Crystal record: TiMo5AlAg (Pmm2)

TiMo5AlAg was modelled from TiMo5IrAg (Pmm2; itself made from Mo3Ir by substitution) by replacing Ir by Al.

We optimised the atoms and lattice with plane-wave PBEsol, keeping the symmetry. For comparison we relaxed it with the machine-learned potential PET-MAD-S 1.6.

Computing times, on virtual CPUs of a shared Intel Xeon server
Method | k-points | One run
PBEsol | 7×7×7 | 70 s on 1 CPU
r2SCAN | 7×7×7 | 3.2 min on 1 CPU
HSE06 | 6×6×6 | 1.8 min on 4 CPUs
HSE03 | 6×6×6 | 95 s on 4 CPUs
PET-MAD-S 1.6 | n/a | under 1 s on 1 CPU
PBEsol+DMFT (w2dynamics) | 8×8×8 | not given
One run is the wall time to compute the 8-atom cell from scratch, at fixed geometry with those k-points, plus any analysis of its bands, orbitals and charges, which differs between methods. DMFT's k-points and times are for primitive cells, which can have fewer atoms, and one run covers its bands and all the iterations of its loop.

The resistivity is only the part that phonons cause in a perfect, ordered crystal, by the Boltzmann equation with harmonic phonons and no thermal expansion. In tests, half of 74 compounds measured 1.1 to 2 times r2SCAN's value, or 1.2 to 2.1 times PBEsol's, in part from their defects. A quarter measured more, carbides often several times as much, and a few about a third less than was computed. With a mean free path under about 3 nm a real metal's resistivity begins to saturate. That is left out, and may be why PBEsol puts titanium's and vanadium's about 25% high. Vanadium's is 60% high in r2SCAN, which makes its coupling too strong. The mean over directions is the inverse of the mean conductivity, and is near a polycrystal's value.

The crystal is orthorhombic, Pmm2 (No. 25), with a = 4.958 Å, b = 4.983 Å, c = 4.954 Å. Its sites are Ti 1c (1/2, 0, 0.750); Mo 1c (1/2, 0, 0.262), 2f (0.256, 1/2, 0.004), 2g (0, 0.257, 0.491); Ag 1a (0, 0, 0.992); Al 1d (1/2, 1/2, 0.504).

Method | Formation energy (eV/atom) | Volume per atom (Å³) | Resistivity from phonons at 300 K (mean over directions), in μΩ cm | Bulk modulus (GPa)
PBEsol | 0.020 | 15.30 | 91 | 218
PET-MAD-S 1.6 | 0.019 | 15.48 | n/a | 178

It has no band gap in PBEsol, and the states at the Fermi level are mainly Mo d. It has none in HSE06 or HSE03 either. Dynamical mean-field theory (PBEsol+DMFT in w2dynamics; U = 3.2 eV and J = 0.53 eV on Mo d; U = 3.7 eV and J = 0.57 eV on Ti d) describes the paramagnet at 600 K. Such results depend on U and J. The paramagnet is a Fermi liquid. It has a mass enhancement of 1.1 and no large unscreened d moment.

At 0 K, PBEsol finds no imaginary vibration in a supercell of 96 atoms.